Mg2V3FeO8 (R-3m)

This crystal was built from MgV2O4 (Fd-3m) by replacing 25% of the V by Fe in an ordered pattern.

Our DFT code relaxed the cell in r2SCAN, with our DFT code's soft PAW datasets, plane waves to 500 eV, Gaussian smearing of 0.1 eV. A copy was also relaxed with PBEsol (our DFT code) and the machine-learned potential MACE-MPA-0.

Computing times, on virtual CPUs of a shared AMD EPYC server
Method | k-points | One run
r2SCAN (our DFT code) | 7×7×7 | 2 min on 1 CPU
PBEsol (our DFT code) | 7×7×7 | 74 s on 1 CPU
r2SCAN (our DFT code, second run) | 7×7×7 | 98 s on 1 CPU
HSE06 (our DFT code) | 7×7×7 | 85 s on 16 CPUs
HSE06 (VASP) | 6×6×6 | not given
MACE-MPA-0 | n/a | under 1 s on 1 CPU
PBEsol+DMFT (w2dynamics) | 8×8×8 | not given
One run is the wall time to compute the 14-atom cell from scratch, at fixed geometry with those k-points, plus any analysis of its bands, orbitals and charges, which differs between methods. HSE06 (VASP) takes its exact exchange from every second k-point along each axis. DMFT's k-points and times are for primitive cells, which can have fewer atoms, and one run covers its bands and all the iterations of its loop.

r2SCAN tends to overstate a metal's moments. r2SCAN often misses the gap of magnetic compounds like this one. Bulk Mg2V3FeO8 was computed with parallel spins. At its relaxed geometry under PBEsol, the lower of two antiparallel starts ends about 70 meV per magnetic atom lower, so the moment, gap and stability given are not the ground state's. That test may not hold for r2SCAN, which finds much larger moments. A review of the runs doubts the band gap from r2SCAN (our DFT code) and r2SCAN (our DFT code, second run), as the run may have ended in a false, metastable or unconverged electronic or spin state.

data_Mg2V3FeO8
_symmetry_space_group_name_H-M 'R-3m'
_symmetry_Int_Tables_number 166
_cell_length_a 5.924
_cell_length_b 5.924
_cell_length_c 14.72
_cell_angle_alpha 90
_cell_angle_beta 90
_cell_angle_gamma 120
loop_
_atom_site_label
_atom_site_fract_x
_atom_site_fract_y
_atom_site_fract_z
O1 0 0 0.2596
O2 0.1795 0.359 0.0789
Mg1 0 0 0.1249
Fe1 0 0 0.5
V1 0 0.5 0

At 0 K, r2SCAN finds it unstable in this magnetic order. Its r2SCAN energy of mixing from MgV2O4 and MgFe2O4 in the Fd-3m structure is +3 meV/atom.

Property | Method and value
Formation energy (eV/atom) | r2SCAN gives −2.557, PBEsol gives −2.243
Spin moment per atom (μB) | r2SCAN gives 0.75, PBEsol gives 0.60
Volume per atom (Å³) | r2SCAN gives 10.65, PBEsol gives 10.36, MACE-MPA-0 gives 11.38
Bulk modulus (GPa) | PBEsol gives 166, MACE-MPA-0 gives 151

It has no band gap in r2SCAN, and the states at the Fermi level are mainly Fe d and V d. Dynamical mean-field theory (PBEsol+DMFT in w2dynamics; U = 7.2 eV and J = 0.82 eV on Fe d; U = 5.8 eV and J = 0.64 eV on V d; a static U of 8 eV on O p) describes the paramagnet at 600 K. Such results depend on U and J, and a gap is typically 0.6 eV off. The paramagnet is an insulator, whose states are 85% Fe and V d just below the gap and 90% just above. It has a gap of about 0.7 eV and unscreened d moments of up to 4.8 μB.